Relaxed structures: C4Cl6Ge2O4Ru

Hydrostatic pressure was applied to C4Cl6Ge2O4Ru. The atoms and the lattice relaxed at each pressure.

C4Cl6Ge2O4Ru (P21/c), relaxed in HSE06+D3 (VASP):
{"group": "P2_1/c", "cell": {"a": 8.417, "b": 10.302, "c": 11.711, "beta": 129.64}, "sites": [["C", "4e", 0.1286, 0.1321, 0.9621], ["C", "4e", 0.2058, 0.0281, 0.2144], ["Cl", "4e", 0.1281, 0.6348, 0.9791], ["Cl", "4e", 0.2624, 0.6384, 0.3456], ["Cl", "4e", 0.4594, 0.1647, 0.7818], ["Ge", "4e", 0.2266, 0.6655, 0.5115], ["O", "4e", 0.2011, 0.2076, 0.9376], ["O", "4e", 0.3231, 0.0428, 0.3386], ["Ru", "2a", 0, 0, 0]]}

C4Cl6Ge2O4Ru (P21/c), relaxed in rVV10 (our DFT code):
{"group": "P2_1/c", "cell": {"a": 8.225, "b": 10.023, "c": 11.493, "beta": 129.75}, "sites": [["C", "4e", 0.1275, 0.138, 0.956], ["C", "4e", 0.2162, 0.0305, 0.2215], ["Cl", "4e", 0.1385, 0.6176, 0.9824], ["Cl", "4e", 0.2789, 0.6441, 0.3426], ["Cl", "4e", 0.4325, 0.1656, 0.7681], ["Ge", "4e", 0.2395, 0.6721, 0.5145], ["O", "4e", 0.197, 0.2158, 0.9263], ["O", "4e", 0.3378, 0.0448, 0.3492], ["Ru", "2a", 0, 0, 0]]}

C4Cl6Ge2O4Ru (P21/c), relaxed in r2SCAN+D3(BJ) (our DFT code):
{"group": "P2_1/c", "cell": {"a": 8.275, "b": 10.039, "c": 11.536, "beta": 129.69}, "sites": [["C", "4e", 0.1278, 0.1359, 0.9587], ["C", "4e", 0.211, 0.0293, 0.218], ["Cl", "4e", 0.1317, 0.6253, 0.9803], ["Cl", "4e", 0.271, 0.641, 0.3455], ["Cl", "4e", 0.4478, 0.1666, 0.7746], ["Ge", "4e", 0.2325, 0.6692, 0.5134], ["O", "4e", 0.1983, 0.2128, 0.9311], ["O", "4e", 0.3307, 0.0433, 0.344], ["Ru", "2a", 0, 0, 0]]}

C4Cl6Ge2O4Ru (P21/c), relaxed in r2SCAN+rVV10 (our DFT code):
{"group": "P2_1/c", "cell": {"a": 8.221, "b": 9.966, "c": 11.445, "beta": 129.71}, "sites": [["C", "4e", 0.1267, 0.1367, 0.9565], ["C", "4e", 0.2134, 0.0303, 0.2196], ["Cl", "4e", 0.1327, 0.6229, 0.9798], ["Cl", "4e", 0.2752, 0.6413, 0.3458], ["Cl", "4e", 0.4442, 0.1669, 0.7715], ["Ge", "4e", 0.2344, 0.67, 0.514], ["O", "4e", 0.1963, 0.214, 0.9273], ["O", "4e", 0.3347, 0.0446, 0.3465], ["Ru", "2a", 0, 0, 0]]}

C4Cl6Ge2O4Ru (P21/c), relaxed in optB88-vdW (CP2K):
{"group": "P2_1/c", "cell": {"a": 8.203, "b": 10.008, "c": 11.521, "beta": 129.66}, "sites": [["C", "4e", 0.1288, 0.1382, 0.9573], ["C", "4e", 0.2161, 0.0289, 0.2204], ["Cl", "4e", 0.1365, 0.6179, 0.9808], ["Cl", "4e", 0.2766, 0.6432, 0.3415], ["Cl", "4e", 0.4344, 0.1652, 0.7707], ["Ge", "4e", 0.2377, 0.6718, 0.5129], ["O", "4e", 0.1987, 0.2165, 0.9277], ["O", "4e", 0.3384, 0.0425, 0.3482], ["Ru", "2a", 0, 0, 0]]}

C4Cl6Ge2O4Ru (P21/c), at 1 GPa, relaxed in HSE06+D3 (VASP):
{"group": "P2_1/c", "cell": {"a": 8.209, "b": 9.909, "c": 11.366, "beta": 129.83}, "sites": [["C", "4e", 0.1238, 0.137, 0.9544], ["C", "4e", 0.2135, 0.0321, 0.2204], ["Cl", "4e", 0.1367, 0.6234, 0.981], ["Cl", "4e", 0.2801, 0.6403, 0.3488], ["Cl", "4e", 0.4439, 0.1643, 0.7685], ["Ge", "4e", 0.2363, 0.669, 0.5154], ["O", "4e", 0.1922, 0.2148, 0.9237], ["O", "4e", 0.335, 0.0477, 0.3485], ["Ru", "2a", 0, 0, 0]]}

C4Cl6Ge2O4Ru (P21/c), at 1 GPa, relaxed in rVV10 (our DFT code):
{"group": "P2_1/c", "cell": {"a": 8.078, "b": 9.793, "c": 11.221, "beta": 129.76}, "sites": [["C", "4e", 0.1231, 0.1403, 0.9489], ["C", "4e", 0.2223, 0.0341, 0.2255], ["Cl", "4e", 0.1408, 0.6113, 0.9807], ["Cl", "4e", 0.2918, 0.6444, 0.3445], ["Cl", "4e", 0.4241, 0.165, 0.7587], ["Ge", "4e", 0.2449, 0.674, 0.5165], ["O", "4e", 0.189, 0.219, 0.914], ["O", "4e", 0.3477, 0.05, 0.3559], ["Ru", "2a", 0, 0, 0]]}

C4Cl6Ge2O4Ru (P21/c), at 1 GPa, relaxed in r2SCAN+D3(BJ) (our DFT code):
{"group": "P2_1/c", "cell": {"a": 8.087, "b": 9.76, "c": 11.221, "beta": 129.75}, "sites": [["C", "4e", 0.1227, 0.1393, 0.9509], ["C", "4e", 0.2184, 0.0332, 0.2229], ["Cl", "4e", 0.1375, 0.6172, 0.98], ["Cl", "4e", 0.2872, 0.6417, 0.3479], ["Cl", "4e", 0.4353, 0.1661, 0.7633], ["Ge", "4e", 0.2404, 0.6715, 0.5161], ["O", "4e", 0.1891, 0.2178, 0.9174], ["O", "4e", 0.3429, 0.0484, 0.3522], ["Ru", "2a", 0, 0, 0]]}

C4Cl6Ge2O4Ru (P21/c), at 1 GPa, relaxed in r2SCAN+rVV10 (our DFT code):
{"group": "P2_1/c", "cell": {"a": 8.053, "b": 9.706, "c": 11.175, "beta": 129.73}, "sites": [["C", "4e", 0.1223, 0.14, 0.9498], ["C", "4e", 0.22, 0.0334, 0.2237], ["Cl", "4e", 0.1374, 0.6155, 0.9792], ["Cl", "4e", 0.2894, 0.6421, 0.3477], ["Cl", "4e", 0.4335, 0.1663, 0.7621], ["Ge", "4e", 0.2412, 0.6721, 0.516], ["O", "4e", 0.1881, 0.219, 0.9154], ["O", "4e", 0.3456, 0.0486, 0.3535], ["Ru", "2a", 0, 0, 0]]}

C4Cl6Ge2O4Ru (P21/c), at 1 GPa, relaxed in optB88-vdW (CP2K):
{"group": "P2_1/c", "cell": {"a": 8.068, "b": 9.81, "c": 11.228, "beta": 129.72}, "sites": [["C", "4e", 0.123, 0.1393, 0.9484], ["C", "4e", 0.2222, 0.0346, 0.2245], ["Cl", "4e", 0.1394, 0.6127, 0.9795], ["Cl", "4e", 0.291, 0.6425, 0.3449], ["Cl", "4e", 0.4262, 0.1644, 0.7588], ["Ge", "4e", 0.2438, 0.6731, 0.5162], ["O", "4e", 0.1894, 0.2176, 0.9131], ["O", "4e", 0.3481, 0.0507, 0.3552], ["Ru", "2a", 0, 0, 0]]}

C4Cl6Ge2O4Ru (P21/c), at 2 GPa, relaxed in HSE06+D3 (VASP):
{"group": "P2_1/c", "cell": {"a": 8.063, "b": 9.698, "c": 11.162, "beta": 129.8}, "sites": [["C", "4e", 0.1224, 0.1395, 0.9505], ["C", "4e", 0.2183, 0.0334, 0.2235], ["Cl", "4e", 0.1392, 0.617, 0.9813], ["Cl", "4e", 0.2884, 0.6423, 0.3487], ["Cl", "4e", 0.4355, 0.1644, 0.7629], ["Ge", "4e", 0.2407, 0.6712, 0.5164], ["O", "4e", 0.189, 0.2186, 0.9166], ["O", "4e", 0.3428, 0.049, 0.3538], ["Ru", "2a", 0, 0, 0]]}

C4Cl6Ge2O4Ru (P21/c), at 2 GPa, relaxed in rVV10 (our DFT code):
{"group": "P2_1/c", "cell": {"a": 7.973, "b": 9.61, "c": 11.073, "beta": 129.69}, "sites": [["C", "4e", 0.1198, 0.1434, 0.9452], ["C", "4e", 0.2268, 0.0351, 0.2273], ["Cl", "4e", 0.1402, 0.6068, 0.9775], ["Cl", "4e", 0.3008, 0.6442, 0.3453], ["Cl", "4e", 0.4195, 0.1651, 0.7548], ["Ge", "4e", 0.248, 0.6752, 0.5162], ["O", "4e", 0.183, 0.2239, 0.9073], ["O", "4e", 0.3555, 0.0509, 0.3591], ["Ru", "2a", 0, 0, 0]]}

C4Cl6Ge2O4Ru (P21/c), at 2 GPa, relaxed in r2SCAN+D3(BJ) (our DFT code):
{"group": "P2_1/c", "cell": {"a": 7.97, "b": 9.581, "c": 11.039, "beta": 129.72}, "sites": [["C", "4e", 0.1198, 0.1416, 0.9465], ["C", "4e", 0.2232, 0.0349, 0.2255], ["Cl", "4e", 0.1388, 0.6123, 0.9784], ["Cl", "4e", 0.2962, 0.6422, 0.3486], ["Cl", "4e", 0.429, 0.1658, 0.7579], ["Ge", "4e", 0.2443, 0.673, 0.5168], ["O", "4e", 0.1837, 0.2215, 0.9097], ["O", "4e", 0.3511, 0.0505, 0.3566], ["Ru", "2a", 0, 0, 0]]}

C4Cl6Ge2O4Ru (P21/c), at 2 GPa, relaxed in r2SCAN+rVV10 (our DFT code):
{"group": "P2_1/c", "cell": {"a": 7.944, "b": 9.529, "c": 11.012, "beta": 129.68}, "sites": [["C", "4e", 0.119, 0.1428, 0.9457], ["C", "4e", 0.2246, 0.0348, 0.2259], ["Cl", "4e", 0.1382, 0.6108, 0.9773], ["Cl", "4e", 0.2987, 0.6424, 0.3487], ["Cl", "4e", 0.4276, 0.1661, 0.7573], ["Ge", "4e", 0.245, 0.6734, 0.5165], ["O", "4e", 0.1823, 0.2234, 0.9083], ["O", "4e", 0.3535, 0.0501, 0.3573], ["Ru", "2a", 0, 0, 0]]}

C4Cl6Ge2O4Ru (P21/c), at 2 GPa, relaxed in optB88-vdW (CP2K):
{"group": "P2_1/c", "cell": {"a": 7.96, "b": 9.58, "c": 11.148, "beta": 129.58}, "sites": [["C", "4e", 0.1224, 0.1441, 0.9483], ["C", "4e", 0.2249, 0.0323, 0.2255], ["Cl", "4e", 0.1381, 0.6068, 0.9767], ["Cl", "4e", 0.2977, 0.6439, 0.3442], ["Cl", "4e", 0.4217, 0.1658, 0.7587], ["Ge", "4e", 0.2462, 0.6749, 0.5145], ["O", "4e", 0.1872, 0.2254, 0.9116], ["O", "4e", 0.3526, 0.0457, 0.3572], ["Ru", "2a", 0, 0, 0]]}

C4Cl6Ge2O4Ru (P21/c), at 3 GPa, relaxed in HSE06+D3 (VASP):
{"group": "P2_1/c", "cell": {"a": 7.958, "b": 9.53, "c": 11.015, "beta": 129.7}, "sites": [["C", "4e", 0.1204, 0.1419, 0.9473], ["C", "4e", 0.2222, 0.0342, 0.2253], ["Cl", "4e", 0.1392, 0.6123, 0.9795], ["Cl", "4e", 0.2958, 0.6432, 0.349], ["Cl", "4e", 0.4306, 0.1646, 0.7593], ["Ge", "4e", 0.2436, 0.6728, 0.5165], ["O", "4e", 0.1853, 0.2223, 0.9109], ["O", "4e", 0.3497, 0.0498, 0.357], ["Ru", "2a", 0, 0, 0]]}

C4Cl6Ge2O4Ru (P21/c), at 3 GPa, relaxed in rVV10 (our DFT code):
{"group": "P2_1/c", "cell": {"a": 7.895, "b": 9.47, "c": 10.955, "beta": 129.63}, "sites": [["C", "4e", 0.1173, 0.1457, 0.9424], ["C", "4e", 0.2304, 0.0358, 0.2287], ["Cl", "4e", 0.139, 0.6034, 0.9748], ["Cl", "4e", 0.3075, 0.6443, 0.3458], ["Cl", "4e", 0.4163, 0.1648, 0.752], ["Ge", "4e", 0.25, 0.676, 0.5159], ["O", "4e", 0.1785, 0.2276, 0.9023], ["O", "4e", 0.362, 0.0518, 0.3615], ["Ru", "2a", 0, 0, 0]]}

C4Cl6Ge2O4Ru (P21/c), at 3 GPa, relaxed in r2SCAN+D3(BJ) (our DFT code):
{"group": "P2_1/c", "cell": {"a": 7.883, "b": 9.434, "c": 10.913, "beta": 129.66}, "sites": [["C", "4e", 0.1175, 0.144, 0.9436], ["C", "4e", 0.2269, 0.0357, 0.2271], ["Cl", "4e", 0.1384, 0.6085, 0.9763], ["Cl", "4e", 0.303, 0.6426, 0.349], ["Cl", "4e", 0.4249, 0.1657, 0.7548], ["Ge", "4e", 0.2468, 0.6741, 0.5167], ["O", "4e", 0.1796, 0.2252, 0.9046], ["O", "4e", 0.3576, 0.0514, 0.3594], ["Ru", "2a", 0, 0, 0]]}

C4Cl6Ge2O4Ru (P21/c), at 3 GPa, relaxed in r2SCAN+rVV10 (our DFT code):
{"group": "P2_1/c", "cell": {"a": 7.861, "b": 9.385, "c": 10.898, "beta": 129.62}, "sites": [["C", "4e", 0.117, 0.1453, 0.9432], ["C", "4e", 0.2281, 0.0353, 0.2274], ["Cl", "4e", 0.1377, 0.6071, 0.975], ["Cl", "4e", 0.3052, 0.6429, 0.3489], ["Cl", "4e", 0.4238, 0.166, 0.7547], ["Ge", "4e", 0.2473, 0.6744, 0.5162], ["O", "4e", 0.1784, 0.2274, 0.9038], ["O", "4e", 0.3599, 0.0505, 0.3598], ["Ru", "2a", 0, 0, 0]]}

C4Cl6Ge2O4Ru (P21/c), at 3 GPa, relaxed in optB88-vdW (CP2K):
{"group": "P2_1/c", "cell": {"a": 7.863, "b": 9.384, "c": 11.075, "beta": 129.36}, "sites": [["C", "4e", 0.1201, 0.1498, 0.9478], ["C", "4e", 0.2301, 0.03, 0.2259], ["Cl", "4e", 0.1352, 0.6021, 0.9717], ["Cl", "4e", 0.3058, 0.6451, 0.3436], ["Cl", "4e", 0.4188, 0.1669, 0.7602], ["Ge", "4e", 0.2478, 0.6761, 0.5116], ["O", "4e", 0.1828, 0.2353, 0.9109], ["O", "4e", 0.3626, 0.0409, 0.3579], ["Ru", "2a", 0, 0, 0]]}

C4Cl6Ge2O4Ru (P21/c), at 4 GPa, relaxed in HSE06+D3 (VASP):
{"group": "P2_1/c", "cell": {"a": 7.874, "b": 9.388, "c": 10.924, "beta": 129.65}, "sites": [["C", "4e", 0.1194, 0.1444, 0.9458], ["C", "4e", 0.2257, 0.034, 0.2265], ["Cl", "4e", 0.1383, 0.6084, 0.9771], ["Cl", "4e", 0.3005, 0.6438, 0.3483], ["Cl", "4e", 0.427, 0.1649, 0.7579], ["Ge", "4e", 0.2453, 0.6741, 0.5157], ["O", "4e", 0.1833, 0.2264, 0.9082], ["O", "4e", 0.3559, 0.0493, 0.359], ["Ru", "2a", 0, 0, 0]]}

C4Cl6Ge2O4Ru (P21/c), at 4 GPa, relaxed in rVV10 (our DFT code):
{"group": "P2_1/c", "cell": {"a": 7.83, "b": 9.344, "c": 10.867, "beta": 129.58}, "sites": [["C", "4e", 0.1157, 0.1481, 0.9407], ["C", "4e", 0.2335, 0.0359, 0.2296], ["Cl", "4e", 0.1373, 0.6003, 0.9719], ["Cl", "4e", 0.3127, 0.6448, 0.3458], ["Cl", "4e", 0.414, 0.1646, 0.7506], ["Ge", "4e", 0.2513, 0.6769, 0.5151], ["O", "4e", 0.1755, 0.2314, 0.8992], ["O", "4e", 0.3677, 0.0518, 0.3632], ["Ru", "2a", 0, 0, 0]]}

C4Cl6Ge2O4Ru (P21/c), at 4 GPa, relaxed in r2SCAN+D3(BJ) (our DFT code):
{"group": "P2_1/c", "cell": {"a": 7.81, "b": 9.298, "c": 10.827, "beta": 129.57}, "sites": [["C", "4e", 0.1161, 0.1467, 0.9421], ["C", "4e", 0.23, 0.0353, 0.2281], ["Cl", "4e", 0.1373, 0.605, 0.9738], ["Cl", "4e", 0.3084, 0.6433, 0.3488], ["Cl", "4e", 0.4219, 0.1658, 0.7537], ["Ge", "4e", 0.2485, 0.6751, 0.5159], ["O", "4e", 0.1768, 0.2297, 0.9018], ["O", "4e", 0.3634, 0.0506, 0.361], ["Ru", "2a", 0, 0, 0]]}

C4Cl6Ge2O4Ru (P21/c), at 4 GPa, relaxed in r2SCAN+rVV10 (our DFT code):
{"group": "P2_1/c", "cell": {"a": 7.787, "b": 9.241, "c": 10.827, "beta": 129.48}, "sites": [["C", "4e", 0.116, 0.1486, 0.9424], ["C", "4e", 0.2311, 0.0341, 0.2279], ["Cl", "4e", 0.1362, 0.6033, 0.9722], ["Cl", "4e", 0.3103, 0.644, 0.3484], ["Cl", "4e", 0.4211, 0.1664, 0.7548], ["Ge", "4e", 0.2488, 0.6756, 0.5149], ["O", "4e", 0.1763, 0.2327, 0.9022], ["O", "4e", 0.3658, 0.0481, 0.3608], ["Ru", "2a", 0, 0, 0]]}

C4Cl6Ge2O4Ru (P21/c), at 4 GPa, relaxed in optB88-vdW (CP2K):
{"group": "P2_1/c", "cell": {"a": 7.803, "b": 9.266, "c": 10.981, "beta": 129.38}, "sites": [["C", "4e", 0.1185, 0.1509, 0.9448], ["C", "4e", 0.2329, 0.0308, 0.227], ["Cl", "4e", 0.1343, 0.5989, 0.9696], ["Cl", "4e", 0.3108, 0.6453, 0.3443], ["Cl", "4e", 0.4162, 0.1668, 0.7573], ["Ge", "4e", 0.2493, 0.6771, 0.5117], ["O", "4e", 0.1795, 0.2364, 0.9051], ["O", "4e", 0.3675, 0.0416, 0.36], ["Ru", "2a", 0, 0, 0]]}
